Relaxed structures: Ga2SeS

In Ga2SeS, a fraction x of the Se atoms was replaced by Te. Every composition used one cell of 8 atoms with 2 of these sites, and the atoms and the lattice relaxed.

Ga2TeS (P-6m2), relaxed in PBE+D3(BJ) (GPAW):
{"group": "P-6m2", "cell": {"a": 3.857, "c": 15.87}, "sites": [["Ga", "2g", 0, 0, 0.4233], ["Ga", "2i", "2/3", "1/3", 0.0776], ["S", "2g", 0, 0, 0.1388], ["Te", "2h", "1/3", "2/3", 0.336]]}
